Relaxed structures: Pb4CdSe2Te3

In Pb4CdSe2Te3, one Se atom in 6 (next to 3 Cd and 3 Pb) was replaced by P, S or I. All runs used one cell of 30 atoms, in which the atoms and the lattice relaxed.

Pb4CdSe2Te3 (Cm), relaxed in PBEsol:
{"group": "Cm", "cell": {"a": 7.628, "b": 4.399, "c": 18.049, "beta": 98.13}, "sites": [["Cd", "2a", 0.3984, 0.5, 0.6962], ["Pb", "2a", 0.0068, 0.5, 0.5197], ["Pb", "2a", 0.102, 0, 0.3031], ["Pb", "2a", 0.1951, 0.5, 0.0861], ["Pb", "2a", 0.2986, 0, 0.8966], ["Se", "2a", 0.2061, 0, 0.6158], ["Se", "2a", 0.4966, 0.5, 0.9907], ["Te", "2a", 0.0944, 0.5, 0.786], ["Te", "2a", 0.3038, 0.5, 0.4112], ["Te", "2a", 0.3981, 0, 0.1946]]}

P substituting for Se (next to 3 Cd and 3 Pb) in Pb4CdSe2Te3 (Cm), 1 in 6, relaxed in PBEsol:
30
Lattice="-6.5556 3.7732 -0.0031 0.0101 7.5639 0.0031 -2.2014 -1.271 -17.9075" pbc="T T T"
Se -4.377 2.512 -17.737
Se -6.585 6.295 -17.738
Se -2.195 6.272 -17.735
Pb -6.57 3.762 -16.031
Pb -2.198 3.769 -15.977
Pb -4.381 7.551 -16.027
Te -2.209 1.185 -14.054
Te -4.442 5.052 -14.054
Te -6.526 8.829 -14.065
Cd -2.191 6.193 -12.368
Cd -6.651 6.337 -12.371
Cd -4.28 2.568 -12.35
P -2.173 3.784 -11.099
Se -6.545 3.772 -11.014
Se -4.359 7.568 -11.011
Pb -2.186 1.37 -9.374
Pb -4.27 4.98 -9.374
Pb -6.661 8.751 -9.386
Te -4.408 2.494 -7.414
Te -6.513 6.273 -7.407
Te -2.178 6.345 -7.404
Pb -2.181 3.78 -5.481
Pb -6.551 3.773 -5.44
Pb -4.362 7.562 -5.436
Te -2.185 1.264 -3.506
Te -4.361 5.033 -3.506
Te -6.56 8.809 -3.494
Pb -4.379 2.51 -1.54
Pb -6.557 6.286 -1.54
Pb -2.188 6.3 -1.536

P substituting for Se (next to 3 Cd and 3 Pb) in Pb4CdSe2Te3 (Cm), 1 in 6, relaxed in r2SCAN:
30
Lattice="-6.642 3.8007 -0.0147 0.0294 7.6525 0.0147 -2.2842 -1.3188 -18.1857" pbc="T T T"
Se -4.516 2.483 -18.031
Se -6.732 6.311 -18.025
Se -2.28 6.303 -18.01
Pb -6.704 3.76 -16.284
Pb -4.475 7.602 -16.27
Pb -2.258 3.787 -16.231
Te -2.314 1.156 -14.288
Te -4.564 5.054 -14.288
Te -6.69 8.863 -14.319
Cd -2.257 6.235 -12.568
Cd -6.779 6.364 -12.582
Cd -4.322 2.595 -12.506
Se -6.608 3.797 -11.182
P -2.181 3.831 -11.24
Se -4.394 7.667 -11.167
Pb -2.233 1.356 -9.499
Pb -4.351 5.023 -9.499
Pb -6.757 8.825 -9.529
Te -4.446 2.523 -7.519
Te -6.598 6.336 -7.512
Te -2.191 6.406 -7.497
Pb -6.651 3.793 -5.535
Pb -2.219 3.809 -5.544
Pb -4.419 7.632 -5.52
Te -2.223 1.264 -3.564
Te -4.425 5.078 -3.564
Te -6.64 8.892 -3.552
Pb -4.449 2.522 -1.577
Pb -6.652 6.342 -1.581
Pb -2.212 6.356 -1.566

S substituting for Se (next to 3 Cd and 3 Pb) in Pb4CdSe2Te3 (Cm), 1 in 6, relaxed in PBEsol:
30
Lattice="-6.5871 3.7973 -0.0014 0.005 7.6032 0.0014 -2.2031 -1.272 -17.8327" pbc="T T T"
Se -4.403 2.525 -17.664
Se -6.59 6.324 -17.659
Se -2.201 6.334 -17.658
Pb -6.592 3.793 -15.977
Pb -2.203 3.795 -15.955
Pb -4.394 7.598 -15.975
Te -2.207 1.256 -13.992
Te -4.403 5.061 -13.992
Te -6.596 8.859 -13.993
Cd -4.346 2.558 -12.383
Cd -2.199 6.268 -12.377
Cd -6.647 6.359 -12.378
Se -6.583 3.8 -10.988
S -2.188 3.804 -10.96
Se -4.383 7.603 -10.986
Pb -2.196 1.313 -9.303
Pb -4.349 5.042 -9.303
Pb -6.627 8.841 -9.304
Te -4.409 2.521 -7.36
Te -6.569 6.321 -7.361
Te -2.193 6.354 -7.359
Pb -6.582 3.799 -5.412
Pb -2.19 3.803 -5.442
Pb -4.384 7.603 -5.41
Te -2.198 1.271 -3.48
Te -4.386 5.062 -3.48
Te -6.591 8.862 -3.482
Pb -4.397 2.528 -1.535
Pb -6.585 6.329 -1.535
Pb -2.194 6.336 -1.534

S substituting for Se (next to 3 Cd and 3 Pb) in Pb4CdSe2Te3 (Cm), 1 in 6, relaxed in r2SCAN:
30
Lattice="-6.6692 3.8498 0.0001 0.0006 7.7006 -0.0001 -2.2229 -1.2834 -18.1048" pbc="T T T"
Se -4.456 2.561 -17.927
Se -6.661 6.41 -17.925
Se -2.224 6.427 -17.925
Pb -6.668 3.85 -16.234
Pb -2.221 3.851 -16.211
Pb -4.445 7.702 -16.234
Te -2.225 1.29 -14.209
Te -4.441 5.128 -14.209
Te -6.678 8.978 -14.205
Cd -4.395 2.596 -12.586
Cd -6.713 6.442 -12.591
Cd -2.222 6.366 -12.591
S -2.228 3.847 -11.094
Se -6.669 3.851 -11.131
Se -4.445 7.7 -11.131
Pb -2.221 1.338 -9.442
Pb -4.397 5.108 -9.442
Pb -6.711 8.959 -9.44
Te -4.462 2.557 -7.455
Te -6.658 6.409 -7.453
Te -2.224 6.43 -7.453
Pb -6.664 3.851 -5.503
Pb -2.218 3.853 -5.526
Pb -4.442 7.704 -5.503
Te -2.225 1.284 -3.523
Te -4.446 5.131 -3.523
Te -6.674 8.981 -3.53
Pb -4.447 2.566 -1.577
Pb -6.668 6.416 -1.577
Pb -2.223 6.418 -1.577

I substituting for Se (next to 3 Cd and 3 Pb) in Pb4CdSe2Te3 (Cm), 1 in 6, relaxed in PBEsol:
30
Lattice="-6.6438 3.8447 -0.0028 -0.0077 7.6761 0.0028 -2.2234 -1.2837 -17.999" pbc="T T T"
Se -2.226 -1.254 -17.862
Se -6.633 6.38 -17.862
Se -4.472 2.539 -17.844
Pb -2.218 3.84 -16.274
Pb -6.656 3.843 -16.153
Pb -4.442 7.67 -16.151
Te -2.225 1.378 -14.207
Te -4.354 5.065 -14.207
Te -6.745 8.906 -14.195
Cd -4.619 2.454 -12.666
Cd -6.471 6.291 -12.673
Cd -2.229 6.607 -12.671
Se -6.652 3.85 -11.1
Se -4.434 7.67 -11.097
I -2.225 3.836 -11.035
Pb -2.223 1.075 -9.225
Pb -4.614 5.218 -9.225
Pb -6.482 9.059 -9.226
Te -4.366 2.6 -7.35
Te -2.22 6.313 -7.353
Te -6.722 6.446 -7.356
Pb -6.644 3.844 -5.433
Pb -4.435 7.68 -5.43
Pb -2.224 3.836 -5.293
Te -2.216 1.255 -3.482
Te -4.456 5.134 -3.482
Te -6.631 8.973 -3.503
Pb -4.425 2.566 -1.546
Pb -6.658 6.411 -1.543
Pb -2.219 6.384 -1.54

I substituting for Se (next to 3 Cd and 3 Pb) in Pb4CdSe2Te3 (Cm), 1 in 6, relaxed in r2SCAN:
30
Lattice="-6.7342 3.9048 -0.002 -0.0146 7.7844 0.002 -2.2479 -1.2978 -18.2753" pbc="T T T"
Se -2.242 -1.267 -18.154
Se -6.718 6.485 -18.154
Se -4.518 2.587 -18.148
Pb -2.247 3.898 -16.513
Pb -6.743 3.9 -16.397
Pb -4.508 7.788 -16.395
Te -2.234 1.398 -14.449
Te -4.406 5.159 -14.449
Te -6.821 9.05 -14.445
Cd -4.696 2.484 -12.853
Cd -6.533 6.368 -12.859
Cd -2.266 6.735 -12.857
Se -6.757 3.903 -11.254
Se -4.513 7.774 -11.252
I -2.26 3.89 -11.218
Pb -2.251 1.092 -9.346
Pb -4.679 5.297 -9.346
Pb -6.582 9.188 -9.345
Te -4.443 2.63 -7.462
Te -2.259 6.42 -7.467
Te -6.803 6.531 -7.469
Pb -6.735 3.897 -5.493
Pb -4.506 7.796 -5.491
Pb -2.258 3.892 -5.376
Te -6.731 9.102 -3.566
Te -2.244 1.284 -3.548
Te -4.509 5.207 -3.548
Pb -4.482 2.608 -1.566
Pb -6.747 6.501 -1.562
Pb -2.258 6.484 -1.56

I substituting for Se (next to 3 Cd and 3 Pb) in Pb4CdSe2Te3 (Cm), 1 in 6, relaxed in HSE06:
30
Lattice="-6.7184 3.9175 -0.0043 -0.0335 7.7771 0.0043 -2.2459 -1.2967 -18.2453" pbc="T T T"
Se -2.238 -1.276 -18.119
Se -4.502 2.598 -18.116
Se -6.725 6.496 -18.119
Pb -2.246 3.901 -16.493
Pb -6.721 3.915 -16.38
Pb -4.504 7.796 -16.375
Te -2.233 1.398 -14.417
Te -4.407 5.164 -14.417
Te -6.813 9.061 -14.416
Cd -4.683 2.494 -12.835
Cd -6.524 6.381 -12.846
Cd -2.271 6.733 -12.841
Se -6.753 3.897 -11.23
I -2.287 3.877 -11.193
Se -4.537 7.777 -11.225
Pb -2.255 1.089 -9.323
Pb -4.686 5.299 -9.323
Pb -6.592 9.188 -9.335
Te -4.443 2.633 -7.453
Te -2.279 6.414 -7.444
Te -6.805 6.533 -7.449
Pb -6.726 3.907 -5.49
Pb -4.514 7.795 -5.485
Pb -2.265 3.89 -5.363
Te -6.734 9.106 -3.553
Te -2.243 1.286 -3.547
Te -4.509 5.212 -3.547
Pb -4.47 2.617 -1.574
Pb -6.733 6.511 -1.572
Pb -2.262 6.487 -1.567
